Crystal record: HfTaGe (Pnma)

This crystal was derived from HfMoGe (Pnma) by replacing Mo by Ta.

VASP relaxed the cell in r2SCAN, with PBE PAW potentials (Ge_d, Hf_pv, Ta_pv), a 500 eV cutoff, Gaussian smearing of 0.1 eV. A copy was also relaxed with PBEsol (GPAW), the machine-learned potential MACE-MPA-0 and BEEF-vdW (VASP).

Computing times, on virtual CPUs of a shared Intel Xeon server
Method | k-points | One run
r2SCAN (VASP) | 5×9×4 | not given
r2SCAN (GPAW) | 5×9×4 | 4 min on 8 CPUs
PBEsol (GPAW) | 5×9×4 | 2 min on 6 CPUs
BEEF-vdW (VASP) | 5×9×4 | not given
MACE-MPA-0 | n/a | under 1 s on 1 CPU
One run is the wall time to compute the 12-atom cell from scratch, at fixed geometry with those k-points, plus any analysis of its bands, orbitals and charges, which differs between methods.

BEEF-vdW is a GGA with nonlocal correlation for dispersion forces, fitted with surface chemistry in mind. The density of states is a broadened average over interpolated bands, and can be 20% or more from the value at the Fermi level itself.

{"space_group": "Pnma (No. 62)", "abc_angstrom": [6.996, 3.633, 8.522], "angles": [90, 90, 90], "sites": [["Ge", "4c", 0.2507, 0.25, 0.1431], ["Ta", "4c", 0.1318, 0.25, 0.4417], ["Hf", "4c", 0.0463, 0.25, 0.835]]}

Method | Formation energy (eV/atom) | Volume per atom (Å³) | Bulk modulus (GPa) | Density of states within 0.4 eV of E_F (states/eV per atom)
r2SCAN | −0.641 | 18.05 | n/a | 0.44
PBEsol | −0.630 | 17.82 | n/a | 0.50
MACE-MPA-0 | −0.583 | 17.97 | 182 | n/a
BEEF-vdW | −0.538 | 18.34 | n/a | 0.51

It has no band gap in r2SCAN, and the states at the Fermi level are mainly Ta d and Hf d.

At 0 K, MACE-MPA-0 finds no imaginary vibration in a supercell of 24 atoms.